Relaxed structures: InGa2N3

Biaxial strain was applied to InGa2N3 in the (0001) plane. Positive strain is tensile. Indices refer to the conventional cell of the ordered crystal (P3m1). The atoms and the rest of the lattice relaxed, so that the only stress is the imposed one.

InGa2N3 (P3m1), -2% biaxial strain in the (0001) plane, relaxed in PBEsol (Quantum ESPRESSO):
{"group": "P3m1", "cell": {"a": 3.226, "c": 16.392}, "sites": [["Ga", "1a", 0, 0, 0.6655], ["Ga", "1c", "2/3", "1/3", 0.1657], ["Ga", "1c", "2/3", "1/3", 0.5081], ["Ga", "1c", "2/3", "1/3", 0.8231], ["In", "1a", 0, 0, 0.3359], ["In", "1a", 0, 0, 0.9935], ["N", "1a", 0, 0, 0.2045], ["N", "1a", 0, 0, 0.5471], ["N", "1a", 0, 0, 0.8621], ["N", "1c", "2/3", "1/3", 0.0488], ["N", "1c", "2/3", "1/3", 0.3912], ["N", "1c", "2/3", "1/3", 0.7046]]}

InGa2N3 (P3m1), -1% biaxial strain in the (0001) plane, relaxed in PBEsol (Quantum ESPRESSO):
{"group": "P3m1", "cell": {"a": 3.259, "c": 16.3}, "sites": [["Ga", "1a", 0, 0, 0.6658], ["Ga", "1c", "2/3", "1/3", 0.1661], ["Ga", "1c", "2/3", "1/3", 0.5083], ["Ga", "1c", "2/3", "1/3", 0.8236], ["In", "1a", 0, 0, 0.3366], ["In", "1a", 0, 0, 0.9943], ["N", "1a", 0, 0, 0.2041], ["N", "1a", 0, 0, 0.5465], ["N", "1a", 0, 0, 0.8618], ["N", "1c", "2/3", "1/3", 0.0482], ["N", "1c", "2/3", "1/3", 0.3905], ["N", "1c", "2/3", "1/3", 0.7042]]}

InGa2N3 (P3m1), +1% biaxial strain in the (0001) plane, relaxed in PBEsol (Quantum ESPRESSO):
{"group": "P3m1", "cell": {"a": 3.325, "c": 16.12}, "sites": [["Ga", "1a", 0, 0, 0.6666], ["Ga", "1c", "2/3", "1/3", 0.1666], ["Ga", "1c", "2/3", "1/3", 0.5088], ["Ga", "1c", "2/3", "1/3", 0.8244], ["In", "1a", 0, 0, 0.3379], ["In", "1a", 0, 0, 0.9958], ["N", "1a", 0, 0, 0.2033], ["N", "1a", 0, 0, 0.5456], ["N", "1a", 0, 0, 0.8613], ["N", "1c", "2/3", "1/3", 0.047], ["N", "1c", "2/3", "1/3", 0.3892], ["N", "1c", "2/3", "1/3", 0.7034]]}

InGa2N3 (P3m1), +2% biaxial strain in the (0001) plane, relaxed in PBEsol (Quantum ESPRESSO):
{"group": "P3m1", "cell": {"a": 3.357, "c": 16.03}, "sites": [["Ga", "1a", 0, 0, 0.6669], ["Ga", "1c", "2/3", "1/3", 0.167], ["Ga", "1c", "2/3", "1/3", 0.509], ["Ga", "1c", "2/3", "1/3", 0.8248], ["In", "1a", 0, 0, 0.3386], ["In", "1a", 0, 0, 0.9966], ["N", "1a", 0, 0, 0.203], ["N", "1a", 0, 0, 0.5451], ["N", "1a", 0, 0, 0.861], ["N", "1c", "2/3", "1/3", 0.0465], ["N", "1c", "2/3", "1/3", 0.3886], ["N", "1c", "2/3", "1/3", 0.703]]}

InGa2N3 (P3m1), +2% biaxial strain in the (0001) plane, other dimensions held, relaxed in PBEsol (Quantum ESPRESSO):
{"group": "P3m1", "cell": {"a": 3.357, "c": 16.209}, "sites": [["Ga", "1a", 0, 0, 0.6666], ["Ga", "1c", "2/3", "1/3", 0.1665], ["Ga", "1c", "2/3", "1/3", 0.5087], ["Ga", "1c", "2/3", "1/3", 0.8246], ["In", "1a", 0, 0, 0.3382], ["In", "1a", 0, 0, 0.9963], ["N", "1a", 0, 0, 0.2033], ["N", "1a", 0, 0, 0.5455], ["N", "1a", 0, 0, 0.8614], ["N", "1c", "2/3", "1/3", 0.0468], ["N", "1c", "2/3", "1/3", 0.3889], ["N", "1c", "2/3", "1/3", 0.7034]]}
